Computed properties of H6Cd2SeSBr6 (P1)

H6Cd2SeSBr6 was derived from H3CdSI3 (P1) by replacing I by Br, then replacing 50% of the S by Se in an ordered pattern.

The geometry is from rev-vdW-DF2 (Quantum ESPRESSO, 45 Ry cutoff). Single-point runs followed with G0W0@r2SCAN (VASP).

Computing times, on virtual CPUs of a shared Intel Xeon server
Method | k-points | One run
rev-vdW-DF2 (Quantum ESPRESSO) | 4×4×4 | 4.6 min on 8 CPUs
r2SCAN+D3(BJ) (GPAW) | 4×4×4 | not given
mTASK (VASP) | 4×4×4 | not given
DD-r2SCANH (VASP) | 2×2×2 | not given
HSE06+D3(BJ) (VASP) | 2×2×2 | not given
G0W0@r2SCAN (VASP) | 2×2×2 | not given
evGW0@PBEsol (VASP) | 2×2×2 | not given
One run is the wall time to compute the 16-atom cell from scratch, at fixed geometry with those k-points, plus any analysis of its bands, orbitals and charges, which differs between methods. One run of DD-r2SCANH (VASP) leaves out the run for its permittivity.

The G0W0@r2SCAN gap is rough, as its basis and k-mesh aren't fully converged. The formation energy's elemental references include the Br2 molecule and the S8 molecule.

Property | rev-vdW-DF2 | G0W0@r2SCAN
Band gap (eV) | 2.35 | 4.57
Formation energy (eV/atom) | −0.513 | n/a
Volume per atom (Å³) | 23.31 | n/a

In rev-vdW-DF2 the gap is direct in this ordered cell; the valence edge is mainly Br p. The self-consistent evGW0@PBEsol in the program VASP gives a band gap of 4.47 eV.

At 0 K, the machine-learned potential MACE-MPA-0+D3(BJ) finds no imaginary vibration at the zone centre.

The crystal is triclinic (P1). Its primitive cell in fractional coordinates:
a, b, c = 7.68, 7.823, 7.948 Å; α, β, γ = 112.83°, 104.9°, 109.15°
H 0.1171 0.4781 0.3753
H 0.6115 0.9861 0.3634
H 0.1597 0.7734 0.5967
H 0.6608 0.2666 0.5742
H 0.3165 0.7491 0.3926
H 0.8017 0.2392 0.3795
Se 0.3068 0.6887 0.5527
S 0.7868 0.1806 0.5236
Cd 0.991 0.9858 0.0087
Cd 0.4966 0.488 0.0106
Br 0.8588 0.7358 0.6272
Br 0.3727 0.2417 0.63
Br 0.8896 0.7858 0.2023
Br 0.3862 0.2755 0.192
Br 0.3234 0.734 0.0951
Br 0.8259 0.2391 0.0982